Computed properties of MnFe2Ni (P4/mmm)

The starting structure is that of Fe (Im-3m), with 1/4 of the Fe replaced by Ni and 1/4 of the Fe replaced by Mn in one ordered arrangement.

Method
We optimised the atoms and lattice with plane-wave LDA in Quantum ESPRESSO, keeping the symmetry. We then ran all-electron PBEsol (FLEUR) on the result. For comparison we relaxed it with the machine-learned potential PET-OMat-S.

Computing times, on virtual CPUs of a shared server
Method | k-points | One run
LDA (Quantum ESPRESSO) | 16×16×6 | 1.7 min on 8 CPUs
PBEsol (FLEUR) | 16×16×6 | not given
PET-OMat-S | n/a | under 1 s on 1 CPU
One run is the wall time to compute the 4-atom cell from scratch, at fixed geometry with those k-points, plus any analysis of its bands, orbitals and charges, which differs between methods.

The density of states is a broadened average over interpolated bands, and can be 20% or more from the value at the Fermi level itself. The formation energy's elemental references include antiferromagnetic fcc Mn. The Fermi velocity is from interpolated bands, which at times puts it 10 to 20% too low. Bulk MnFe2Ni was computed with parallel spins. At its relaxed geometry under LDA, the lower of two antiparallel starts ends within 15 meV per magnetic atom, so the true order is left open.

Structure
{"space_group": "P4/mmm (No. 123)", "abc_angstrom": [2.41, 2.41, 6.912], "angles": [90, 90, 90], "sites": [["Mn", "1d", 0.5, 0.5, 0.5], ["Fe", "2g", 0, 0, 0.2551], ["Ni", "1c", 0.5, 0.5, 0]]}

Properties
Property | Method and value
Formation energy (eV/atom) | PET-OMat-S gives 0.016
Volume per atom (Å³) | PET-OMat-S gives 11.07
Bulk modulus (GPa) | PET-OMat-S gives 139
Density of states at E_F (states/eV per atom) | PBEsol gives 1.72
Mean Fermi velocity (10⁵ m/s) | PBEsol gives 2.5

Stability
At 0 K, LDA in the program VASP finds no imaginary vibration at the zone centre.